Relaxed structures: RbAgPtF6

In RbAgPtF6, every Rb atom was replaced by Na, K or Cs. Each began in the structure of RbAgPtF6, and the atoms and the lattice relaxed within its symmetry.

RbAgPtF6 (P312), relaxed in LDA (VASP):
{"group": "P312", "cell": {"a": 5.931, "c": 5.139}, "sites": [["Ag", "1d", "1/3", "2/3", 0.5], ["F", "6l", 0.3951, 0.0532, 0.7024], ["Pt", "1f", "2/3", "1/3", 0.5], ["Rb", "1a", 0, 0, 0]]}

RbAgPtF6 (P312), relaxed in r2SCAN-L (VASP):
{"group": "P312", "cell": {"a": 6.05, "c": 5.407}, "sites": [["Ag", "1d", "1/3", "2/3", 0.5], ["F", "6l", 0.3983, 0.0584, 0.7003], ["Pt", "1f", "2/3", "1/3", 0.5], ["Rb", "1a", 0, 0, 0]]}

RbAgPtF6 (P312), relaxed in rev-vdW-DF2 (CP2K):
{"group": "P312", "cell": {"a": 6.089, "c": 5.516}, "sites": [["Ag", "1d", "1/3", "2/3", 0.5], ["F", "6l", 0.3983, 0.059, 0.6948], ["Pt", "1f", "2/3", "1/3", 0.5], ["Rb", "1a", 0, 0, 0]]}

NaAgPtF6 (P312), relaxed in PBEsol (our DFT code):
{"group": "P312", "cell": {"a": 5.863, "c": 4.629}, "sites": [["Ag", "1d", "1/3", "2/3", 0.5], ["F", "6l", 0.3853, 0.056, 0.7285], ["Na", "1a", 0, 0, 0], ["Pt", "1f", "2/3", "1/3", 0.5]]}

NaAgPtF6 (P312), relaxed in LDA (VASP):
{"group": "P312", "cell": {"a": 5.809, "c": 4.182}, "sites": [["Ag", "1d", "1/3", "2/3", 0.5], ["F", "6l", 0.3778, 0.0484, 0.7396], ["Na", "1a", 0, 0, 0], ["Pt", "1f", "2/3", "1/3", 0.5]]}

NaAgPtF6 (P312), relaxed in r2SCAN-L (VASP):
{"group": "P312", "cell": {"a": 5.881, "c": 4.446}, "sites": [["Ag", "1d", "1/3", "2/3", 0.5], ["F", "6l", 0.3796, 0.0536, 0.7375], ["Na", "1a", 0, 0, 0], ["Pt", "1f", "2/3", "1/3", 0.5]]}

NaAgPtF6 (P312), relaxed in rev-vdW-DF2 (CP2K):
{"group": "P312", "cell": {"a": 5.938, "c": 4.504}, "sites": [["Ag", "1d", "1/3", "2/3", 0.5], ["F", "6l", 0.3841, 0.0555, 0.7366], ["Na", "1a", 0, 0, 0], ["Pt", "1f", "2/3", "1/3", 0.5]]}

KAgPtF6 (P312), relaxed in r2SCAN (our DFT code):
{"group": "P312", "cell": {"a": 5.994, "c": 5.1}, "sites": [["Ag", "1d", "1/3", "2/3", 0.5], ["F", "6l", 0.3969, 0.0604, 0.7099], ["K", "1a", 0, 0, 0], ["Pt", "1f", "2/3", "1/3", 0.5]]}

KAgPtF6 (P312), relaxed in PBEsol (our DFT code):
{"group": "P312", "cell": {"a": 5.974, "c": 5.19}, "sites": [["Ag", "1d", "1/3", "2/3", 0.5], ["F", "6l", 0.3959, 0.0586, 0.7054], ["K", "1a", 0, 0, 0], ["Pt", "1f", "2/3", "1/3", 0.5]]}

KAgPtF6 (P312), relaxed in LDA (VASP) (doubtful: it relaxed to a cell whose proportions differ from the given one's by over 8%):
{"group": "P312", "cell": {"a": 5.933, "c": 4.658}, "sites": [["Ag", "1d", "1/3", "2/3", 0.5], ["F", "6l", 0.3919, 0.0521, 0.7191], ["K", "1a", 0, 0, 0], ["Pt", "1f", "2/3", "1/3", 0.5]]}

KAgPtF6 (P312), relaxed in r2SCAN-L (VASP):
{"group": "P312", "cell": {"a": 6.041, "c": 4.93}, "sites": [["Ag", "1d", "1/3", "2/3", 0.5], ["F", "6l", 0.3947, 0.0571, 0.716], ["K", "1a", 0, 0, 0], ["Pt", "1f", "2/3", "1/3", 0.5]]}

KAgPtF6 (P312), relaxed in rev-vdW-DF2 (CP2K):
{"group": "P312", "cell": {"a": 6.075, "c": 5.0}, "sites": [["Ag", "1d", "1/3", "2/3", 0.5], ["F", "6l", 0.3961, 0.0581, 0.7135], ["K", "1a", 0, 0, 0], ["Pt", "1f", "2/3", "1/3", 0.5]]}

CsAgPtF6 (P312), relaxed in r2SCAN (our DFT code) (doubtful: two programs disagree under PBEsol):
{"group": "P312", "cell": {"a": 6.03, "c": 6.067}, "sites": [["Ag", "1d", "1/3", "2/3", 0.5], ["Cs", "1a", 0, 0, 0], ["F", "6l", 0.4027, 0.0619, 0.6794], ["Pt", "1f", "2/3", "1/3", 0.5]]}

CsAgPtF6 (P312), relaxed in PBEsol (our DFT code) (doubtful: two programs disagree under PBEsol):
{"group": "P312", "cell": {"a": 6.025, "c": 5.988}, "sites": [["Ag", "1d", "1/3", "2/3", 0.5], ["Cs", "1a", 0, 0, 0], ["F", "6l", 0.4016, 0.0602, 0.68], ["Pt", "1f", "2/3", "1/3", 0.5]]}

CsAgPtF6 (P312), relaxed in LDA (VASP):
{"group": "P312", "cell": {"a": 5.924, "c": 5.694}, "sites": [["Ag", "1d", "1/3", "2/3", 0.5], ["Cs", "1a", 0, 0, 0], ["F", "6l", 0.397, 0.054, 0.6854], ["Pt", "1f", "2/3", "1/3", 0.5]]}

CsAgPtF6 (P312), relaxed in r2SCAN-L (VASP):
{"group": "P312", "cell": {"a": 6.061, "c": 5.927}, "sites": [["Ag", "1d", "1/3", "2/3", 0.5], ["Cs", "1a", 0, 0, 0], ["F", "6l", 0.4009, 0.0589, 0.6841], ["Pt", "1f", "2/3", "1/3", 0.5]]}

CsAgPtF6 (P312), relaxed in rev-vdW-DF2 (CP2K):
{"group": "P312", "cell": {"a": 6.097, "c": 6.016}, "sites": [["Ag", "1d", "1/3", "2/3", 0.5], ["Cs", "1a", 0, 0, 0], ["F", "6l", 0.4005, 0.0602, 0.681], ["Pt", "1f", "2/3", "1/3", 0.5]]}

KAgPtF6 (P312), held on the lattice of RbAgPtF6, relaxed in r2SCAN (our DFT code):
{"group": "P312", "cell": {"a": 6.013, "c": 5.544}, "sites": [["Ag", "1d", "1/3", "2/3", 0.5], ["F", "6l", 0.3982, 0.0625, 0.6959], ["K", "1a", 0, 0, 0], ["Pt", "1f", "2/3", "1/3", 0.5]]}

KAgPtF6 (P312), held on the lattice of RbAgPtF6, relaxed in PBEsol (our DFT code):
{"group": "P312", "cell": {"a": 6.0, "c": 5.555}, "sites": [["Ag", "1d", "1/3", "2/3", 0.5], ["F", "6l", 0.3976, 0.0604, 0.6939], ["K", "1a", 0, 0, 0], ["Pt", "1f", "2/3", "1/3", 0.5]]}

KAgPtF6 (P312), held on the lattice of RbAgPtF6, relaxed in LDA (VASP):
{"group": "P312", "cell": {"a": 5.93, "c": 5.14}, "sites": [["Ag", "1d", "1/3", "2/3", 0.5], ["F", "6l", 0.3926, 0.0546, 0.7034], ["K", "1a", 0, 0, 0], ["Pt", "1f", "2/3", "1/3", 0.5]]}

KAgPtF6 (P312), held on the lattice of RbAgPtF6, relaxed in r2SCAN-L (VASP):
{"group": "P312", "cell": {"a": 6.051, "c": 5.403}, "sites": [["Ag", "1d", "1/3", "2/3", 0.5], ["F", "6l", 0.396, 0.0598, 0.7013], ["K", "1a", 0, 0, 0], ["Pt", "1f", "2/3", "1/3", 0.5]]}

KAgPtF6 (P312), held on the lattice of RbAgPtF6, relaxed in rev-vdW-DF2 (CP2K):
{"group": "P312", "cell": {"a": 6.088, "c": 5.515}, "sites": [["Ag", "1d", "1/3", "2/3", 0.5], ["F", "6l", 0.3959, 0.0606, 0.6957], ["K", "1a", 0, 0, 0], ["Pt", "1f", "2/3", "1/3", 0.5]]}
